Relaxed structures: GaAlAs2

A uniaxial stress strained GaAlAs2 along [0001]. Positive strain is tensile. Indices refer to the conventional cell of the ordered crystal (R3m). On the cubic axes of the simpler crystal in which Al and Ga aren't told apart, [0001] is of the type <111>. The atoms and the rest of the lattice relaxed, so that the only stress is the imposed one.

GaAlAs2 (R3m), relaxed in PBEsol (GPAW):
{"group": "R3m", "cell": {"a": 4.023, "c": 19.695}, "sites": [["Al", "3a", 0, 0, 0.9997], ["As", "3a", 0, 0, 0.1247], ["As", "3a", 0, 0, 0.6254], ["Ga", "3a", 0, 0, 0.5002]]}

GaAlAs2 (R3m), relaxed in LDA (SIESTA):
{"group": "R3m", "cell": {"a": 3.999, "c": 19.583}, "sites": [["Al", "3a", 0, 0, 0.9997], ["As", "3a", 0, 0, 0.1249], ["As", "3a", 0, 0, 0.6253], ["Ga", "3a", 0, 0, 0.5002]]}

GaAlAs2 (R3m), -1.5% uniaxial strain along [0001], relaxed in PBEsol (GPAW):
{"group": "R3m", "cell": {"a": 4.036, "c": 19.399}, "sites": [["Al", "3a", 0, 0, 0.9992], ["As", "3a", 0, 0, 0.1251], ["As", "3a", 0, 0, 0.626], ["Ga", "3a", 0, 0, 0.4997]]}

GaAlAs2 (R3m), -1.5% uniaxial strain along [0001], relaxed in PBE (VASP):
{"group": "R3m", "cell": {"a": 4.073, "c": 19.586}, "sites": [["Al", "3a", 0, 0, 0.9993], ["As", "3a", 0, 0, 0.125], ["As", "3a", 0, 0, 0.626], ["Ga", "3a", 0, 0, 0.4997]]}

GaAlAs2 (R3m), -1.5% uniaxial strain along [0001], relaxed in r2SCAN (VASP):
{"group": "R3m", "cell": {"a": 4.024, "c": 19.352}, "sites": [["Al", "3a", 0, 0, 0.9992], ["As", "3a", 0, 0, 0.1252], ["As", "3a", 0, 0, 0.6258], ["Ga", "3a", 0, 0, 0.4998]]}

GaAlAs2 (R3m), -0.75% uniaxial strain along [0001], relaxed in PBEsol (GPAW):
{"group": "R3m", "cell": {"a": 4.029, "c": 19.547}, "sites": [["Al", "3a", 0, 0, 0.9995], ["As", "3a", 0, 0, 0.1249], ["As", "3a", 0, 0, 0.6257], ["Ga", "3a", 0, 0, 0.4999]]}

GaAlAs2 (R3m), -0.75% uniaxial strain along [0001], relaxed in PBE (VASP):
{"group": "R3m", "cell": {"a": 4.067, "c": 19.735}, "sites": [["Al", "3a", 0, 0, 0.0005], ["As", "3a", 0, 0, 0.3743], ["As", "3a", 0, 0, 0.8752], ["Ga", "3a", 0, 0, 0.5001]]}

GaAlAs2 (R3m), -0.75% uniaxial strain along [0001], relaxed in r2SCAN (VASP):
{"group": "R3m", "cell": {"a": 4.018, "c": 19.499}, "sites": [["Al", "3a", 0, 0, 0.0005], ["As", "3a", 0, 0, 0.3745], ["As", "3a", 0, 0, 0.875], ["Ga", "3a", 0, 0, 0.5]]}

GaAlAs2 (R3m), +0.75% uniaxial strain along [0001], relaxed in PBEsol (GPAW):
{"group": "R3m", "cell": {"a": 4.017, "c": 19.843}, "sites": [["Al", "3a", 0, 0, 0.0001], ["As", "3a", 0, 0, 0.3748], ["As", "3a", 0, 0, 0.8755], ["Ga", "3a", 0, 0, 0.4996]]}

GaAlAs2 (R3m), +0.75% uniaxial strain along [0001], relaxed in PBE (VASP):
{"group": "R3m", "cell": {"a": 4.056, "c": 20.033}, "sites": [["Al", "3a", 0, 0, 0.0001], ["As", "3a", 0, 0, 0.3747], ["As", "3a", 0, 0, 0.8755], ["Ga", "3a", 0, 0, 0.4997]]}

GaAlAs2 (R3m), +0.75% uniaxial strain along [0001], relaxed in r2SCAN (VASP):
{"group": "R3m", "cell": {"a": 4.006, "c": 19.794}, "sites": [["Al", "3a", 0, 0, 0.9999], ["As", "3a", 0, 0, 0.1246], ["As", "3a", 0, 0, 0.6251], ["Ga", "3a", 0, 0, 0.5004]]}

GaAlAs2 (R3m), +1.5% uniaxial strain along [0001], relaxed in PBEsol (GPAW):
{"group": "R3m", "cell": {"a": 4.011, "c": 19.99}, "sites": [["Al", "3a", 0, 0, 0.9999], ["As", "3a", 0, 0, 0.3751], ["As", "3a", 0, 0, 0.8756], ["Ga", "3a", 0, 0, 0.4994]]}

GaAlAs2 (R3m), +1.5% uniaxial strain along [0001], relaxed in r2SCAN (VASP):
{"group": "R3m", "cell": {"a": 4.001, "c": 19.941}, "sites": [["Al", "3a", 0, 0, 0.9999], ["As", "3a", 0, 0, 0.3751], ["As", "3a", 0, 0, 0.8755], ["Ga", "3a", 0, 0, 0.4995]]}

GaAlAs2 (R3m), +1.5% uniaxial strain along [0001], relaxed in LDA (SIESTA):
{"group": "R3m", "cell": {"a": 3.988, "c": 19.877}, "sites": [["Al", "3a", 0, 0, 0.9999], ["As", "3a", 0, 0, 0.3752], ["As", "3a", 0, 0, 0.8755], ["Ga", "3a", 0, 0, 0.4994]]}

GaAlAs2 (R3m), +1.5% uniaxial strain along [0001], other dimensions held, relaxed in PBEsol (GPAW):
{"group": "R3m", "cell": {"a": 4.023, "c": 19.99}, "sites": [["Al", "3a", 0, 0, 0.9999], ["As", "3a", 0, 0, 0.375], ["As", "3a", 0, 0, 0.8756], ["Ga", "3a", 0, 0, 0.4995]]}

GaAlAs2 (R3m), +1.5% uniaxial strain along [0001], other dimensions held, relaxed in PBE (VASP):
{"group": "R3m", "cell": {"a": 4.061, "c": 20.183}, "sites": [["Al", "3a", 0, 0, 0.9999], ["As", "3a", 0, 0, 0.3748], ["As", "3a", 0, 0, 0.8756], ["Ga", "3a", 0, 0, 0.4996]]}

GaAlAs2 (R3m), +1.5% uniaxial strain along [0001], other dimensions held, relaxed in r2SCAN (VASP):
{"group": "R3m", "cell": {"a": 4.012, "c": 19.941}, "sites": [["Al", "3a", 0, 0, 0], ["As", "3a", 0, 0, 0.3751], ["As", "3a", 0, 0, 0.8755], ["Ga", "3a", 0, 0, 0.4995]]}
